Computed properties of ZrMoMgC (P63mc)

ZrMoMgC was derived from TiVInC (P63mc) by replacing V by Mo, then replacing In by Mg, then replacing Ti by Zr.

We optimised the atoms and lattice with plane-wave r2SCAN in our DFT code, keeping the symmetry. We then ran the hybrid HSE06 (our DFT code) on the result. For comparison we relaxed it with PBEsol (our DFT code) and the machine-learned potential PET-OMat-S.

Computing times, on virtual CPUs of a shared AMD EPYC server
Method | k-points | One run
r2SCAN (our DFT code) | 14×14×3 | 75 s on 1 CPU
r2SCAN (GPAW) | 14×14×3 | not given
PBEsol (our DFT code) | 14×14×3 | 42 s on 1 CPU
OFR2 (VASP) | 14×14×3 | not given
HSE06 (our DFT code) | 13×13×3 | 97 s on 8 CPUs
HSE12 (our DFT code) | 13×13×3 | 1.7 min on 8 CPUs
PET-OMat-S | n/a | under 1 s on 1 CPU
One run is the wall time to compute the 8-atom cell from scratch, at fixed geometry with those k-points, plus any analysis of its bands, orbitals and charges, which differs between methods.

The formation energy's elemental references include diamond-cubic C. HSE06 tends to make a metal's bands too wide and its moments too large, so a GGA is often nearer to measurement. The density of states is a broadened average over interpolated bands, and can be 20% or more from the value at the Fermi level itself.

The crystal is hexagonal (P63mc). Its primitive cell in fractional coordinates:
a, b, c = 3.171, 3.171, 15.173 Å; α, β, γ = 90°, 90°, 120°
C 0 0 0.4136
C 0 0 0.9136
Zr 0.3333 0.6667 0.0009
Zr 0.6667 0.3333 0.5009
Mo 0.3333 0.6667 0.342
Mo 0.6667 0.3333 0.842
Mg 0.3333 0.6667 0.6835
Mg 0.6667 0.3333 0.1835

Method | Formation energy (eV/atom) | Volume per atom (Å³) | Bulk modulus (GPa) | Density of states within 0.4 eV of E_F (states/eV per atom)
r2SCAN | −0.269 | 16.51 | n/a | 0.69
HSE06 | n/a | n/a | n/a | 0.56
PBEsol | −0.259 | 16.17 | n/a | 0.71
PET-OMat-S | −0.219 | 16.44 | 95 | n/a

It has no band gap in r2SCAN, and the states at the Fermi level are mainly Mo d and Zr d. It has none in HSE06 or HSE12 either.

At 0 K, PBEsol finds no imaginary vibration at the zone centre.